Relaxed structures: Mn2FeSn3

In Mn2FeSn3, every Sn atom was replaced by Ge or Pb. Each began in the structure of Mn2FeSn3, and the atoms and the lattice relaxed within its symmetry.

Mn2FeSn3 (Cmmm), spin-polarized, relaxed in LDA (our DFT code):
{"group": "Cmmm", "cell": {"a": 5.241, "b": 8.979, "c": 4.332}, "sites": [["Fe", "2a", 0, 0, 0], ["Mn", "4e", 0.25, 0.25, 0], ["Sn", "2b", 0, 0.5, 0], ["Sn", "4j", 0, 0.1671, 0.5]]}

Mn2FeSn3 (Cmmm), spin-polarized, relaxed in HSE06 (our DFT code) (doubtful):
{"group": "Cmmm", "cell": {"a": 5.721, "b": 9.42, "c": 4.709}, "sites": [["Fe", "2a", 0, 0, 0], ["Mn", "4e", 0.25, 0.25, 0], ["Sn", "2b", 0, 0.5, 0], ["Sn", "4j", 0, 0.1657, 0.5]]}

Mn2FeGe3 (Cmmm), spin-polarized, relaxed in LDA (our DFT code):
{"group": "Cmmm", "cell": {"a": 4.969, "b": 8.459, "c": 3.943}, "sites": [["Fe", "2a", 0, 0, 0], ["Ge", "2b", 0, 0.5, 0], ["Ge", "4j", 0, 0.1673, 0.5], ["Mn", "4e", 0.25, 0.25, 0]]}

Mn2FeGe3 (Cmmm), spin-polarized, relaxed in HSE06 (our DFT code) (doubtful):
{"group": "Cmmm", "cell": {"a": 5.454, "b": 8.869, "c": 4.278}, "sites": [["Fe", "2a", 0, 0, 0], ["Ge", "2b", 0, 0.5, 0], ["Ge", "4j", 0, 0.1608, 0.5], ["Mn", "4e", 0.25, 0.25, 0]]}

Mn2FePb3 (Cmmm), spin-polarized, relaxed in LDA (our DFT code) (doubtful: the result may have an error that comes from the set-up or the analysis):
{"group": "Cmmm", "cell": {"a": 5.357, "b": 9.207, "c": 4.486}, "sites": [["Fe", "2a", 0, 0, 0], ["Mn", "4e", 0.25, 0.25, 0], ["Pb", "2b", 0, 0.5, 0], ["Pb", "4j", 0, 0.1667, 0.5]]}

Mn2FePb3 (Cmmm), spin-polarized, relaxed in r2SCAN (our DFT code) (doubtful):
{"group": "Cmmm", "cell": {"a": 5.798, "b": 9.553, "c": 4.826}, "sites": [["Fe", "2a", 0, 0, 0], ["Mn", "4e", 0.25, 0.25, 0], ["Pb", "2b", 0, 0.5, 0], ["Pb", "4j", 0, 0.1673, 0.5]]}

Mn2FePb3 (Cmmm), spin-polarized, relaxed in HSE06 (our DFT code) (doubtful):
{"group": "Cmmm", "cell": {"a": 5.941, "b": 9.645, "c": 4.925}, "sites": [["Fe", "2a", 0, 0, 0], ["Mn", "4e", 0.25, 0.25, 0], ["Pb", "2b", 0, 0.5, 0], ["Pb", "4j", 0, 0.1686, 0.5]]}

Mn2FePb3 (Cmmm), held on the lattice of Mn2FeSn3, spin-polarized, relaxed in PBEsol (VASP) (doubtful):
{"group": "Cmmm", "cell": {"a": 5.29, "b": 9.072, "c": 4.395}, "sites": [["Fe", "2a", 0, 0, 0], ["Mn", "4e", 0.25, 0.25, 0], ["Pb", "2b", 0, 0.5, 0], ["Pb", "4j", 0, 0.1668, 0.5]]}

Mn2FePb3 (Cmmm), held on the lattice of Mn2FeSn3, spin-polarized, relaxed in LDA (our DFT code):
{"group": "Cmmm", "cell": {"a": 5.241, "b": 8.979, "c": 4.332}, "sites": [["Fe", "2a", 0, 0, 0], ["Mn", "4e", 0.25, 0.25, 0], ["Pb", "2b", 0, 0.5, 0], ["Pb", "4j", 0, 0.167, 0.5]]}

Mn2FePb3 (Cmmm), held on the lattice of Mn2FeSn3, spin-polarized, relaxed in r2SCAN (our DFT code) (doubtful):
{"group": "Cmmm", "cell": {"a": 5.509, "b": 9.304, "c": 4.563}, "sites": [["Fe", "2a", 0, 0, 0], ["Mn", "4e", 0.25, 0.25, 0], ["Pb", "2b", 0, 0.5, 0], ["Pb", "4j", 0, 0.1662, 0.5]]}

Mn2FePb3 (Cmmm), held on the lattice of Mn2FeSn3, spin-polarized, relaxed in HSE06 (our DFT code) (doubtful):
{"group": "Cmmm", "cell": {"a": 5.721, "b": 9.42, "c": 4.709}, "sites": [["Fe", "2a", 0, 0, 0], ["Mn", "4e", 0.25, 0.25, 0], ["Pb", "2b", 0, 0.5, 0], ["Pb", "4j", 0, 0.1676, 0.5]]}
